Relaxed structures: CdHg2ZnTe4

In CdHg2ZnTe4, a fraction x of the Cd atoms was replaced by Mg. Every composition used one cell of 16 atoms with 2 of these sites, and the atoms and the lattice relaxed.

CdHg2ZnTe4 (Cm), relaxed in r2SCAN (VASP):
{"group": "Cm", "cell": {"a": 7.871, "b": 4.562, "c": 15.031, "beta": 90.0}, "sites": [["Cd", "2a", 0.3331, 0, 0.4942], ["Hg", "2a", 0.3321, 0, 0.0089], ["Hg", "2a", 0.4999, 0.5, 0.7516], ["Te", "2a", 0.3336, 0, 0.6826], ["Te", "2a", 0.335, 0, 0.1978], ["Te", "2a", 0.4985, 0.5, 0.9397], ["Te", "2a", 0.4994, 0.5, 0.4261], ["Zn", "2a", 0.0016, 0, 0.249]]}

CdHg2ZnTe4 (Cm), relaxed in PBEsol (VASP):
{"group": "Cm", "cell": {"a": 7.802, "b": 4.525, "c": 14.887, "beta": 90.01}, "sites": [["Cd", "2a", 0.3327, 0, 0.5057], ["Hg", "2a", 0.0005, 0, 0.2486], ["Hg", "2a", 0.3328, 0, 0.9912], ["Te", "2a", 0.3343, 0, 0.3172], ["Te", "2a", 0.3345, 0, 0.8022], ["Te", "2a", 0.4988, 0.5, 0.5736], ["Te", "2a", 0.499, 0.5, 0.0603], ["Zn", "2a", 0.0008, 0, 0.7512]]}

MgCdHg4Zn2Te8 (Cm), relaxed in PBEsol (VASP):
{"group": "Cm", "cell": {"a": 30.756, "b": 4.521, "c": 7.789, "beta": 104.67}, "sites": [["Cd", "2a", 0.247, 0, 0.5793], ["Hg", "2a", 0.0043, 0.5, 0.8373], ["Hg", "2a", 0.0046, 0, 0.3369], ["Hg", "2a", 0.3754, 0.5, 0.8767], ["Hg", "2a", 0.3758, 0, 0.3751], ["Mg", "2a", 0.2466, 0.5, 0.081], ["Te", "2a", 0.0989, 0.5, 0.9332], ["Te", "2a", 0.0991, 0, 0.4335], ["Te", "2a", 0.2136, 0.5, 0.7154], ["Te", "2a", 0.2137, 0, 0.2102], ["Te", "2a", 0.3405, 0.5, 0.1753], ["Te", "2a", 0.3414, 0, 0.6751], ["Te", "2a", 0.4696, 0.5, 0.9686], ["Te", "2a", 0.4699, 0, 0.4684], ["Zn", "2a", 0.1248, 0, 0.1255], ["Zn", "2a", 0.1248, 0.5, 0.6253]]}

MgHg2ZnTe4 (Cm), relaxed in r2SCAN (VASP):
{"group": "Cm", "cell": {"a": 7.848, "b": 4.543, "c": 14.963, "beta": 90.01}, "sites": [["Hg", "2a", 0.0005, 0, 0.7501], ["Hg", "2a", 0.3319, 0, 0.0091], ["Mg", "2a", 0.3334, 0, 0.4923], ["Te", "2a", 0.3339, 0, 0.6794], ["Te", "2a", 0.3345, 0, 0.1989], ["Te", "2a", 0.4985, 0.5, 0.939], ["Te", "2a", 0.4997, 0.5, 0.4296], ["Zn", "2a", 0.001, 0, 0.2517]]}

MgHg2ZnTe4 (Cm), relaxed in PBEsol (VASP):
{"group": "Cm", "cell": {"a": 7.79, "b": 4.515, "c": 14.846, "beta": 90.0}, "sites": [["Hg", "2a", 0.0004, 0, 0.7507], ["Hg", "2a", 0.3326, 0, 0.0088], ["Mg", "2a", 0.3333, 0, 0.4927], ["Te", "2a", 0.3341, 0, 0.6809], ["Te", "2a", 0.3342, 0, 0.1984], ["Te", "2a", 0.4989, 0.5, 0.9394], ["Te", "2a", 0.4993, 0.5, 0.4286], ["Zn", "2a", 0.0005, 0, 0.2504]]}
